BaCu2B2 (I4/mmm)

This crystal was derived from BaRh2B2 (I4/mmm) by replacing Rh by Cu.

How was it computed?
Our DFT code relaxed the cell in r2SCAN, with our DFT code's soft PAW datasets, plane waves to 500 eV, Gaussian smearing of 0.1 eV. A copy was also relaxed with PBEsol (our DFT code).

Computing times, on virtual CPUs of a shared AMD EPYC server
Method | k-points | One run
r2SCAN (our DFT code) | 10×10×10 | 49 s on 1 CPU
PBEsol (our DFT code) | 10×10×10 | 24 s on 1 CPU
OFR2 (VASP) | 10×10×10 | not given
MS2 (GPAW) | 10×10×10 | not given
HSE06 (our DFT code) | 8×8×8 | 37 s on 4 CPUs
One run is the wall time to compute the 5-atom cell from scratch, at fixed geometry with those k-points, plus any analysis of its bands, orbitals and charges, which differs between methods.

The plasma energy is the unscreened one, from the bands' slopes on the Fermi surface, which was sampled on a fine grid of its own, and not on the k-mesh. It is not the plasmon's energy, which is shifted by transitions between bands. Among metals that have been measured, Drude fits to optical data mostly come within 10% of such values for simple and noble metals. They are up to about 40% lower for transition metals and their compounds, and lower still for strongly correlated ones. The mean over directions is a root mean square, and can be far from the value in any one direction: here the values in the basal plane and along c differ by a factor of up to 1.5. The resistivity is only the part that phonons cause in a perfect, ordered crystal, by the Boltzmann equation with harmonic phonons and no thermal expansion. In tests, half of 74 compounds measured 1.1 to 2 times r2SCAN's value, or 1.2 to 2.1 times PBEsol's, in part from their defects. A quarter measured more, carbides often several times as much, and a few about a third less than was computed. The mean over directions is the inverse of the mean conductivity, and is near a polycrystal's value.

Where are the atoms?
The crystal is tetragonal, I4/mmm (No. 139), with a = 3.782 Å, c = 11.358 Å. Its sites are B 4e (0, 0, 0.3211); Cu 4d (0, 1/2, 1/4); Ba 2a (0, 0, 0).

What does the calculation predict?
Property | r2SCAN | PBEsol
Formation energy (eV/atom) | 0.202 | 0.235
Volume per atom (Å³) | 16.25 | 15.70
Resistivity from phonons at 300 K (mean over directions), in μΩ cm | 16.8 | 16.2
Drude plasma energy (mean over directions), in eV | 5.47 | 5.47

It has no band gap in r2SCAN. It has none in HSE06 either.

What is known of its stability?
At 0 K, r2SCAN finds no imaginary vibration in a supercell of 320 atoms. In r2SCAN it is unstable against its elements.